Relaxed structures: Ta2O5

Shear strain was applied to Ta2O5 between [001] and [100]. The strain is the decrease of the right angle between them, in hundredths of a radian. Only the atoms relaxed in the strained cells.

Ta2O5 (Cmmm), relaxed in HSE06:
{"group": "Cmmm", "cell": {"a": 3.836, "b": 13.02, "c": 3.849}, "sites": [["O", "2a", 0, 0, 0], ["O", "4i", 0, 0.3145, 0], ["O", "4j", 0, 0.1486, 0.5], ["Ta", "4i", 0, 0.1457, 0]]}

Ta2O5 (Cmmm), +1.8% shear strain between [001] and [100], relaxed in HSE06:
{"group": "C2/m", "cell": {"a": 3.836, "b": 13.019, "c": 3.849, "beta": 91.03}, "sites": [["O", "2b", 0, 0.5, 0], ["O", "4g", 0, 0.1855, 0], ["O", "4h", 0, 0.3514, 0.5], ["Ta", "4g", 0, 0.3543, 0]]}

Ta2O5 (Cmmm), +1.8% shear strain between [001] and [100], relaxed in PBEsol:
{"group": "C2/m", "cell": {"a": 3.84, "b": 13.008, "c": 3.86, "beta": 91.03}, "sites": [["O", "2b", 0, 0.5, 0], ["O", "4g", 0, 0.1852, 0], ["O", "4h", 0, 0.3505, 0.5], ["Ta", "4g", 0, 0.3539, 0]]}

Ta2O5 (Cmmm), +1.8% shear strain between [001] and [100], relaxed in r2SCAN:
{"group": "C2/m", "cell": {"a": 3.838, "b": 13.034, "c": 3.858, "beta": 91.03}, "sites": [["O", "2a", 0, 0, 0], ["O", "4g", 0, 0.3149, 0], ["O", "4h", 0, 0.1494, 0.5], ["Ta", "4g", 0, 0.1457, 0]]}

Ta2O5 (Cmmm), +3.6% shear strain between [001] and [100], relaxed in HSE06:
{"group": "C2/m", "cell": {"a": 3.836, "b": 13.019, "c": 3.85, "beta": 92.06}, "sites": [["O", "2b", 0, 0.5, 0], ["O", "4g", 0, 0.1856, 0], ["O", "4h", 0, 0.3516, 0.5], ["Ta", "4g", 0, 0.3543, 0]]}

Ta2O5 (Cmmm), +3.6% shear strain between [001] and [100], relaxed in PBEsol:
{"group": "C2/m", "cell": {"a": 3.84, "b": 13.008, "c": 3.86, "beta": 92.06}, "sites": [["O", "2b", 0, 0.5, 0], ["O", "4g", 0, 0.1852, 0], ["O", "4h", 0, 0.3507, 0.5], ["Ta", "4g", 0, 0.3539, 0]]}

Ta2O5 (Cmmm), +3.6% shear strain between [001] and [100], relaxed in r2SCAN:
{"group": "C2/m", "cell": {"a": 3.839, "b": 13.034, "c": 3.859, "beta": 92.06}, "sites": [["O", "2b", 0, 0.5, 0], ["O", "4g", 0, 0.1852, 0], ["O", "4h", 0, 0.3508, 0.5], ["Ta", "4g", 0, 0.3543, 0]]}

Ta2O5 (Cmmm), +5.4% shear strain between [001] and [100], relaxed in HSE06:
{"group": "C2/m", "cell": {"a": 3.837, "b": 13.019, "c": 3.851, "beta": 93.09}, "sites": [["O", "2b", 0, 0.5, 0], ["O", "4g", 0, 0.1857, 0], ["O", "4h", 0, 0.3518, 0.5], ["Ta", "4g", 0, 0.3543, 0]]}

Ta2O5 (Cmmm), +5.4% shear strain between [001] and [100], relaxed in PBEsol:
{"group": "C2/m", "cell": {"a": 3.841, "b": 13.008, "c": 3.861, "beta": 93.09}, "sites": [["O", "2b", 0, 0.5, 0], ["O", "4g", 0, 0.1853, 0], ["O", "4h", 0, 0.3509, 0.5], ["Ta", "4g", 0, 0.3539, 0]]}

Ta2O5 (Cmmm), +5.4% shear strain between [001] and [100], relaxed in r2SCAN:
{"group": "C2/m", "cell": {"a": 3.84, "b": 13.034, "c": 3.859, "beta": 93.09}, "sites": [["O", "2a", 0, 0, 0], ["O", "4g", 0, 0.3147, 0], ["O", "4h", 0, 0.149, 0.5], ["Ta", "4g", 0, 0.1457, 0]]}
